Relaxed structures: MgSiO3

The amount of Re in MgSiO3 was varied, by putting it in place of one Mg atom in cells of 30 and 20 atoms. In each cell the atoms and the lattice relaxed.

Re substituting for Mg in MgSiO3 (Cmcm), 16.7% Re, spin-polarized, relaxed in HSE06 (doubtful: the result may have an error that comes from the set-up or the analysis):
30
Lattice="4.0132 -4.6926 -0.0493 -4.0132 -4.6926 -0.0493 0 -0.0705 -6.7108" pbc="T T T"
O -0.01 -3.678 -6.463
O 2.684 -3.678 -6.463
O -2.676 -3.587 -6.469
Mg -0.071 -6.962 -5.218
Mg -1.268 -2.269 -5.169
O 1.337 -5.485 -5.109
O -1.358 -5.307 -5.083
O 0.019 -0.615 -5.034
Re 1.337 -2.175 -4.668
O 0.05 -3.646 -3.789
O 2.624 -3.646 -3.789
O -2.676 -3.53 -3.78
Si -0.028 -9.361 -3.452
Si 1.337 -4.814 -3.415
Si -1.312 -4.668 -3.402
O -0.024 -5.908 -3.035
O 2.698 -5.908 -3.035
O -2.676 -5.821 -3.008
O -0.006 -8.716 -1.816
Mg 1.337 -7.189 -1.846
O -1.334 -4.023 -1.767
O 1.337 -4.076 -1.739
Mg -1.331 -7.193 -1.613
Mg -0.008 -2.501 -1.564
O -2.676 -5.836 -0.453
O -0.039 -5.899 -0.424
O 2.713 -5.899 -0.424
Si -4.003 -4.683 -0.089
Si -1.349 -4.683 -0.089
Si 1.337 -4.727 -0.061

Re substituting for Mg in MgSiO3 (Cmcm), 16.7% Re, spin-polarized, relaxed in PBEsol (doubtful: the result may have an error that comes from the set-up or the analysis):
30
Lattice="4.0305 -4.7052 -0.0515 -4.0305 -4.7052 -0.0515 0 -0.0737 -6.7274" pbc="T T T"
O -0.01 -3.685 -6.478
O 2.695 -3.685 -6.478
O -2.688 -3.593 -6.492
Mg -0.075 -6.99 -5.23
Mg -1.27 -2.285 -5.178
O 1.343 -5.506 -5.123
O -1.37 -5.325 -5.097
O 0.025 -0.62 -5.045
Re 1.343 -2.177 -4.684
O 0.058 -3.648 -3.803
O 2.627 -3.648 -3.803
O -2.688 -3.529 -3.792
Si -0.03 -9.383 -3.465
Si 1.343 -4.833 -3.427
Si -1.315 -4.678 -3.413
O -0.028 -5.933 -3.046
O 2.713 -5.933 -3.046
O -2.688 -5.849 -3.021
O -0.005 -8.739 -1.826
Mg 1.343 -7.197 -1.829
O -1.34 -4.034 -1.774
O 1.343 -4.089 -1.745
Mg -1.338 -7.21 -1.634
Mg -0.007 -2.505 -1.583
O -2.688 -5.864 -0.453
O -0.04 -5.924 -0.427
O 2.725 -5.924 -0.427
Si -4.022 -4.697 -0.093
Si -1.354 -4.697 -0.093
Si 1.343 -4.736 -0.059

Re substituting for Mg in MgSiO3 (Cmcm), 16.7% Re, spin-polarized, relaxed in r2SCAN (doubtful: the result may have an error that comes from the set-up or the analysis):
30
Lattice="4.022 -4.7011 -0.05 -4.022 -4.7011 -0.05 0 -0.0715 -6.7208" pbc="T T T"
O -0.01 -3.686 -6.475
O 2.69 -3.686 -6.475
O -2.682 -3.592 -6.48
Mg -0.073 -6.98 -5.226
Mg -1.27 -2.279 -5.176
O 1.34 -5.498 -5.117
O -1.361 -5.314 -5.091
O 0.018 -0.612 -5.041
Re 1.34 -2.179 -4.682
O 0.05 -3.654 -3.794
O 2.63 -3.654 -3.794
O -2.682 -3.532 -3.787
Si -0.028 -9.375 -3.456
Si 1.34 -4.828 -3.421
Si -1.314 -4.674 -3.406
O -0.025 -5.924 -3.039
O 2.705 -5.924 -3.039
O -2.682 -5.833 -3.012
O -0.005 -8.731 -1.82
Mg 1.34 -7.195 -1.837
O -1.337 -4.029 -1.77
O 1.34 -4.085 -1.743
Mg -1.334 -7.202 -1.624
Mg -0.008 -2.501 -1.574
O -2.682 -5.848 -0.455
O -0.04 -5.915 -0.426
O 2.719 -5.915 -0.426
Si -4.013 -4.691 -0.09
Si -1.351 -4.691 -0.09
Si 1.34 -4.735 -0.061

Re substituting for Mg in MgSiO3 (Cmcm), 16.7% Re, spin-polarized, relaxed in r2SCAN+D3(BJ) (doubtful: the result may have an error that comes from the set-up or the analysis):
30
Lattice="4.0103 -4.6772 -0.048 -4.0103 -4.6772 -0.048 0 -0.0687 -6.6944" pbc="T T T"
O -0.009 -3.659 -6.448
O 2.681 -3.659 -6.448
O -2.674 -3.565 -6.448
Mg -0.07 -6.952 -5.2
Mg -1.268 -2.274 -5.152
O 1.336 -5.468 -5.093
O -1.353 -5.283 -5.071
O 0.014 -0.606 -5.023
Re 1.336 -2.167 -4.67
O 0.046 -3.629 -3.777
O 2.626 -3.629 -3.777
O -2.674 -3.511 -3.772
Si -0.027 -9.327 -3.439
Si 1.336 -4.802 -3.407
Si -1.311 -4.65 -3.391
O -0.027 -5.899 -3.025
O 2.699 -5.899 -3.025
O -2.674 -5.808 -2.994
O -0.003 -8.686 -1.807
Mg 1.336 -7.148 -1.812
O -1.335 -4.008 -1.759
O 1.336 -4.065 -1.738
Mg -1.331 -7.161 -1.623
Mg -0.008 -2.484 -1.575
O -2.674 -5.823 -0.451
O -0.037 -5.889 -0.425
O 2.709 -5.889 -0.425
Si 0.008 -9.345 -0.137
Si -1.346 -4.667 -0.089
Si 1.336 -4.709 -0.059

Re substituting for Mg in MgSiO3 (Cmcm), 25% Re, spin-polarized, relaxed in HSE06 (doubtful: the result may have an error that comes from the set-up or the analysis):
20
Lattice="0.7769 4.7982 0 -5.468 0.6991 0 -2.734 0.3495 6.6555" pbc="T T T"
Si -2.686 0.352 0.018
O -1.205 1.292 0.294
O -3.95 1.638 0.305
Mg -0.956 2.806 1.664
Re -3.784 3.093 1.664
O -1.972 4.618 1.664
O -4.736 4.931 1.664
O -1.205 1.292 3.033
O -3.95 1.638 3.023
Si -2.686 0.352 3.309
Si -5.492 0.71 3.338
O -3.48 4.176 3.595
O -6.198 4.547 3.686
Mg -6.534 2.988 4.946
O -2.633 1.01 4.986
O -5.367 1.36 4.997
Mg -3.8 2.638 5.037
O -3.464 4.197 6.298
O -6.214 4.525 6.388
Si -2.758 0.36 6.645

Re substituting for Mg in MgSiO3 (Cmcm), 25% Re, spin-polarized, relaxed in PBEsol (doubtful: the result may have an error that comes from the set-up or the analysis):
20
Lattice="0.7732 4.8161 0 -5.4929 0.7099 0 -2.7465 0.355 6.6704" pbc="T T T"
Si -2.695 0.358 0.019
O -1.212 1.296 0.299
O -3.964 1.66 0.316
Mg -0.965 2.804 1.668
Re -3.794 3.118 1.668
O -1.998 4.626 1.668
O -4.761 4.95 1.668
O -1.212 1.296 3.036
O -3.964 1.66 3.019
Si -2.695 0.358 3.316
Si -5.521 0.723 3.344
O -3.506 4.195 3.595
O -6.236 4.57 3.699
O -2.645 1.023 4.998
O -5.391 1.378 5.008
Mg -3.819 2.66 5.041
Mg -6.566 3.015 4.964
O -3.49 4.215 6.307
O -6.252 4.55 6.41
Si -2.775 0.368 6.662

Re substituting for Mg in MgSiO3 (Cmcm), 25% Re, spin-polarized, relaxed in r2SCAN (doubtful: the result may have an error that comes from the set-up or the analysis):
20
Lattice="0.7795 4.8123 0 -5.4781 0.6998 0 -2.7391 0.3499 6.6665" pbc="T T T"
Si -2.689 0.352 0.019
O -1.207 1.295 0.295
O -3.957 1.641 0.305
Mg -0.962 2.809 1.667
Re -3.792 3.098 1.667
O -1.975 4.634 1.667
O -4.741 4.946 1.667
O -1.207 1.295 3.038
O -3.957 1.641 3.029
Si -2.689 0.352 3.315
Si -5.503 0.711 3.345
O -3.486 4.187 3.606
O -6.209 4.557 3.691
O -2.637 1.013 4.994
O -5.376 1.363 5.006
Mg -3.806 2.648 5.046
Mg -6.545 2.998 4.953
O -3.47 4.207 6.309
O -6.225 4.537 6.394
Si -2.764 0.361 6.655

Re substituting for Mg in MgSiO3 (Cmcm), 25% Re, spin-polarized, relaxed in r2SCAN+D3(BJ) (doubtful: the result may have an error that comes from the set-up or the analysis):
20
Lattice="0.7781 4.7965 0 -5.4595 0.6961 0 -2.7298 0.348 6.6478" pbc="T T T"
Si -2.68 0.35 0.017
O -1.203 1.293 0.295
O -3.944 1.635 0.302
Mg -0.956 2.8 1.662
Re -3.777 3.087 1.662
O -1.967 4.617 1.662
O -4.724 4.931 1.662
O -1.203 1.293 3.029
O -3.944 1.635 3.022
Si -2.68 0.35 3.307
Si -5.484 0.708 3.336
O -3.472 4.169 3.598
O -6.186 4.538 3.682
Mg -6.524 2.988 4.942
O -2.628 1.009 4.98
O -5.358 1.357 4.992
Mg -3.795 2.64 5.03
O -3.456 4.19 6.29
O -6.202 4.517 6.373
Si -2.755 0.359 6.635
